Relaxed structures: CaZnAsH

Films of CaZnAsH with (11-20) faces were cut to different thicknesses. Each has the bulk's composition, and bare surfaces. Indices refer to the conventional cell of the ordered crystal (R-3m). The in-plane lattice was held at the bulk's, and all atoms relaxed.

CaZnAsH (R-3m), relaxed in HSE06:
{"group": "R-3m", "cell": {"a": 4.141, "c": 29.174}, "sites": [["As", "6c", 0, 0, 0.397], ["Ca", "3a", 0, 0, 0], ["Ca", "3b", 0, 0, 0.5], ["H", "6c", 0, 0, 0.1857], ["Zn", "6c", 0, 0, 0.2451]]}

The (11-20) surface of CaZnAsH (R-3m), 4.1 Å film, relaxed in HSE06:
16
Lattice="10.0128 0.0101 0 -1.7197 6.9634 0 0 0 15.0444" pbc="T T F"
As 7.883 0.875 6.328
As 0.41 6.099 6.328
H 3.892 2.066 6.498
H 4.401 4.907 6.498
Ca 5.006 0.005 6.616
Ca -0.86 3.482 6.837
Zn 2.387 1.47 6.931
Zn 5.906 5.503 6.931
Zn 6.766 2.022 8.113
Zn 1.527 4.952 8.113
Ca 0 0 8.207
Ca 4.147 3.487 8.428
H 5.261 1.425 8.547
H 3.032 5.548 8.547
As 1.27 2.617 8.717
As 7.023 4.356 8.717

The (11-20) surface of CaZnAsH (R-3m), 4.1 Å film, relaxed in PBEsol:
16
Lattice="9.8463 0.0001 0 -1.698 6.8754 0 0 0 15.0444" pbc="T T F"
As 7.775 0.837 6.317
As 0.374 6.039 6.317
H 3.828 2.07 6.524
H 4.32 4.806 6.524
Ca 4.923 0 6.596
Ca -0.849 3.438 6.826
Zn 2.355 1.457 6.976
Zn 5.794 5.419 6.976
Zn 6.643 1.981 8.068
Zn 1.506 4.894 8.068
Ca 0 0 8.218
Ca 4.074 3.438 8.448
H 5.169 1.368 8.52
H 2.979 5.508 8.52
As 1.223 2.601 8.728
As 6.926 4.274 8.728

The (11-20) surface of CaZnAsH (R-3m), 4.1 Å film, relaxed in r2SCAN:
16
Lattice="9.9757 0.0154 0 -1.7097 6.9226 0 0 0 15.0444" pbc="T T F"
As 7.861 0.865 6.333
As 0.405 6.073 6.333
H 3.859 2.064 6.512
H 4.407 4.874 6.512
Ca 4.988 0.008 6.608
Ca -0.855 3.461 6.825
Zn 2.386 1.458 6.961
Zn 5.88 5.48 6.961
Zn 6.735 2.019 8.084
Zn 1.531 4.919 8.084
Ca 0 0 8.219
Ca 4.133 3.469 8.437
H 5.262 1.413 8.533
H 3.004 5.525 8.533
As 1.26 2.612 8.711
As 7.006 4.326 8.711

The (11-20) surface of CaZnAsH (R-3m), 6.1 Å film, relaxed in HSE06:
24
Lattice="10.0128 0.0101 0 -1.7197 6.9634 0 0 0 17.0889" pbc="T T F"
As 7.847 0.907 6.313
As 0.447 6.066 6.313
Ca 5.006 0.005 6.525
H 3.825 2.09 6.543
H 4.468 4.884 6.543
Ca -0.86 3.482 6.602
Zn 2.344 1.397 6.862
Zn 5.949 5.577 6.862
Ca 0 0 8.544
H 5.212 1.277 8.544
Zn 6.968 1.571 8.544
As 1.218 2.793 8.544
Ca 4.147 3.487 8.544
As 7.075 4.181 8.544
Zn 1.325 5.403 8.544
H 3.081 5.697 8.544
Zn 2.344 1.397 10.227
Zn 5.949 5.577 10.227
H 3.825 2.09 10.546
Ca -0.86 3.482 10.487
H 4.468 4.884 10.546
Ca 5.006 0.005 10.564
As 7.847 0.907 10.776
As 0.447 6.066 10.776

The (11-20) surface of CaZnAsH (R-3m), 6.1 Å film, relaxed in PBEsol:
24
Lattice="9.8463 0.0001 0 -1.698 6.8754 0 0 0 17.0889" pbc="T T F"
As 7.733 0.873 6.332
As 0.415 6.002 6.332
Ca 4.923 0 6.542
H 3.776 2.083 6.569
Ca -0.849 3.438 6.607
H 4.373 4.792 6.569
Zn 2.319 1.389 6.917
Zn 5.829 5.487 6.917
Ca 0 0 8.544
H 5.122 1.239 8.544
Zn 6.854 1.523 8.544
As 1.18 2.784 8.544
Ca 4.074 3.438 8.544
As 6.969 4.091 8.544
Zn 1.294 5.353 8.544
H 3.026 5.637 8.544
Zn 2.319 1.389 10.172
Zn 5.829 5.487 10.172
Ca 4.923 0 10.547
H 3.776 2.083 10.52
Ca -0.849 3.438 10.482
H 4.373 4.792 10.52
As 7.733 0.873 10.756
As 0.415 6.002 10.756

The (11-20) surface of CaZnAsH (R-3m), 6.1 Å film, relaxed in r2SCAN:
24
Lattice="9.9757 0.0154 0 -1.7097 6.9226 0 0 0 17.0889" pbc="T T F"
As 7.823 0.895 6.333
As 0.443 6.043 6.333
Ca 4.988 0.008 6.53
H 3.801 2.086 6.556
Ca -0.855 3.461 6.597
H 4.465 4.852 6.556
Zn 2.345 1.394 6.891
Zn 5.921 5.544 6.891
Ca 0 0 8.544
H 5.215 1.272 8.544
Zn 6.941 1.569 8.544
As 1.212 2.783 8.544
Ca 4.133 3.469 8.544
As 7.054 4.155 8.544
Zn 1.325 5.369 8.544
H 3.051 5.666 8.544
Zn 2.345 1.394 10.198
Zn 5.921 5.544 10.198
H 3.801 2.086 10.533
Ca -0.855 3.461 10.492
H 4.465 4.852 10.533
Ca 4.988 0.008 10.559
As 7.823 0.895 10.756
As 0.443 6.043 10.756

The (11-20) surface of CaZnAsH (R-3m), 8.2 Å film, relaxed in HSE06:
32
Lattice="10.0128 0.0101 0 -1.7197 6.9634 0 0 0 19.1333" pbc="T T F"
As 7.861 0.874 6.297
As 0.432 6.1 6.297
Ca 5.006 0.005 6.541
H 3.873 2.075 6.558
H 4.42 4.898 6.558
Ca -0.86 3.482 6.651
Zn 2.366 1.436 6.884
Zn 5.927 5.538 6.884
Ca 0 0 8.364
Zn 6.95 1.679 8.449
Zn 1.343 5.295 8.449
Ca 4.147 3.487 8.514
H 5.257 1.287 8.574
As 1.212 2.769 8.556
As 7.081 4.205 8.556
H 3.036 5.686 8.574
Ca 5.006 0.005 10.619
As 7.941 0.723 10.578
H 3.896 2.205 10.56
H 4.397 4.769 10.56
As 0.352 6.25 10.578
Zn 2.202 1.813 10.685
Zn 6.091 5.16 10.685
Ca -0.86 3.482 10.77
Zn 6.787 2.056 12.249
Zn 1.506 4.917 12.249
Ca 0 0 12.483
H 5.28 1.416 12.576
Ca 4.147 3.487 12.593
H 3.013 5.557 12.576
As 1.292 2.618 12.836
As 7.001 4.355 12.836

The (11-20) surface of CaZnAsH (R-3m), 8.2 Å film, relaxed in PBEsol:
32
Lattice="9.8463 0.0001 0 -1.698 6.8754 0 0 0 19.1333" pbc="T T F"
As 7.744 0.848 6.325
As 0.404 6.027 6.325
Ca 4.923 0 6.557
H 3.812 2.07 6.584
H 4.337 4.805 6.584
Ca -0.849 3.438 6.685
Zn 2.337 1.42 6.944
Zn 5.811 5.455 6.944
Ca 0 0 8.376
Zn 6.823 1.642 8.453
Ca 4.074 3.438 8.537
Zn 1.325 5.233 8.453
H 5.151 1.26 8.57
As 1.179 2.741 8.586
As 6.969 4.135 8.586
H 2.998 5.615 8.57
As 7.818 0.697 10.547
As 0.33 6.179 10.547
Ca 4.923 0 10.596
H 3.847 2.178 10.564
H 4.302 4.698 10.564
Zn 2.174 1.796 10.68
Zn 5.974 5.08 10.68
Ca -0.849 3.438 10.758
Zn 6.66 2.017 12.189
Zn 1.488 4.858 12.189
Ca 0 0 12.449
H 5.186 1.368 12.55
H 2.963 5.508 12.55
Ca 4.074 3.438 12.576
As 1.253 2.59 12.808
As 6.895 4.286 12.808

The (11-20) surface of CaZnAsH (R-3m), 8.2 Å film, relaxed in r2SCAN:
32
Lattice="9.9757 0.0154 0 -1.7097 6.9226 0 0 0 19.1333" pbc="T T F"
As 7.835 0.866 6.323
As 0.431 6.072 6.323
Ca 4.988 0.008 6.549
H 3.843 2.071 6.569
H 4.423 4.867 6.569
Ca -0.855 3.461 6.657
Zn 2.365 1.429 6.917
Zn 5.901 5.509 6.917
Ca 0 0 8.369
Zn 6.92 1.674 8.455
Ca 4.133 3.469 8.52
Zn 1.346 5.264 8.455
H 5.25 1.285 8.573
As 1.21 2.756 8.566
As 7.056 4.182 8.566
H 3.016 5.653 8.573
Ca 4.988 0.008 10.613
As 7.911 0.721 10.568
H 3.871 2.191 10.56
H 4.395 4.747 10.56
As 0.355 6.217 10.568
Zn 2.201 1.803 10.678
Zn 6.065 5.135 10.678
Ca -0.855 3.461 10.764
Zn 6.756 2.048 12.217
Zn 1.51 4.89 12.217
Ca 0 0 12.477
H 5.278 1.405 12.564
Ca 4.133 3.469 12.585
H 2.988 5.533 12.564
As 1.286 2.611 12.811
As 6.98 4.327 12.811

The (11-20) surface of CaZnAsH (R-3m), 10.2 Å film, relaxed in HSE06:
40
Lattice="10.0128 0.0101 0 -1.7197 6.9634 0 0 0 21.1778" pbc="T T F"
As 7.857 0.881 6.285
As 0.436 6.092 6.285
Ca 5.006 0.005 6.514
H 3.864 2.079 6.538
H 4.429 4.894 6.538
Ca -0.86 3.482 6.61
Zn 2.364 1.423 6.862
Zn 5.929 5.551 6.862
Ca 0 0 8.411
Zn 6.949 1.639 8.461
As 1.218 2.785 8.523
Ca 4.147 3.487 8.505
As 7.075 4.189 8.523
Zn 1.344 5.335 8.461
H 5.234 1.292 8.553
H 3.059 5.681 8.553
Ca 5.006 0.005 10.589
As 7.932 0.754 10.589
Zn 2.189 1.722 10.589
H 3.849 2.203 10.589
Ca -0.86 3.482 10.589
H 4.444 4.771 10.589
Zn 6.104 5.251 10.589
As 0.361 6.22 10.589
H 5.234 1.292 12.625
H 3.059 5.681 12.625
Zn 6.949 1.639 12.717
As 1.218 2.785 12.655
Ca 4.147 3.487 12.673
As 7.075 4.189 12.655
Zn 1.344 5.335 12.717
Ca 0 0 12.766
Zn 2.364 1.423 14.315
Zn 5.929 5.551 14.315
H 3.864 2.079 14.64
Ca -0.86 3.482 14.568
H 4.429 4.894 14.64
Ca 5.006 0.005 14.663
As 7.857 0.881 14.892
As 0.436 6.092 14.892

The (11-20) surface of CaZnAsH (R-3m), 10.2 Å film, relaxed in PBEsol:
40
Lattice="9.8463 0.0001 0 -1.698 6.8754 0 0 0 21.1778" pbc="T T F"
As 7.742 0.856 6.33
As 0.406 6.02 6.33
Ca 4.923 0 6.549
H 3.806 2.074 6.574
H 4.342 4.802 6.574
Ca -0.849 3.438 6.651
Zn 2.338 1.408 6.932
Zn 5.811 5.467 6.932
Ca 0 0 8.44
Zn 6.825 1.601 8.483
Ca 4.074 3.438 8.534
Zn 1.323 5.275 8.483
H 5.134 1.261 8.562
As 1.186 2.758 8.558
As 6.962 4.117 8.558
H 3.014 5.614 8.562
Ca 4.923 0 10.589
As 7.804 0.734 10.589
Zn 2.163 1.705 10.589
H 3.804 2.172 10.589
Ca -0.849 3.438 10.589
H 4.344 4.703 10.589
Zn 5.985 5.171 10.589
As 0.344 6.142 10.589
H 5.134 1.261 12.616
As 1.186 2.758 12.62
Ca 4.074 3.438 12.644
As 6.962 4.117 12.62
H 3.014 5.614 12.616
Ca 0 0 12.738
Zn 6.825 1.601 12.695
Zn 1.323 5.275 12.695
Zn 2.338 1.408 14.246
Zn 5.811 5.467 14.246
Ca -0.849 3.438 14.527
Ca 4.923 0 14.628
H 3.806 2.074 14.604
H 4.342 4.802 14.604
As 7.742 0.856 14.848
As 0.406 6.02 14.848

The (11-20) surface of CaZnAsH (R-3m), 10.2 Å film, relaxed in r2SCAN:
40
Lattice="9.9757 0.0154 0 -1.7097 6.9226 0 0 0 21.1778" pbc="T T F"
As 7.832 0.873 6.318
As 0.434 6.065 6.318
Ca 4.988 0.008 6.529
H 3.836 2.075 6.555
Ca -0.855 3.461 6.62
H 4.43 4.863 6.555
Zn 2.364 1.417 6.9
Zn 5.902 5.521 6.9
Ca 0 0 8.422
Zn 6.92 1.634 8.475
As 1.216 2.771 8.538
Ca 4.133 3.469 8.515
As 7.05 4.167 8.538
Zn 1.347 5.304 8.475
H 5.23 1.289 8.558
H 3.036 5.649 8.558
Ca 4.988 0.008 10.589
As 7.898 0.751 10.589
Zn 2.189 1.716 10.589
H 3.828 2.188 10.589
Ca -0.855 3.461 10.589
H 4.438 4.75 10.589
Zn 6.077 5.222 10.589
As 0.368 6.187 10.589
H 5.23 1.289 12.62
As 1.216 2.771 12.64
As 7.05 4.167 12.64
H 3.036 5.649 12.62
Zn 6.92 1.634 12.703
Ca 4.133 3.469 12.663
Zn 1.347 5.304 12.703
Ca 0 0 12.755
Zn 2.364 1.417 14.278
Zn 5.902 5.521 14.278
Ca 4.988 0.008 14.649
H 3.836 2.075 14.623
Ca -0.855 3.461 14.558
H 4.43 4.863 14.623
As 7.832 0.873 14.86
As 0.434 6.065 14.86
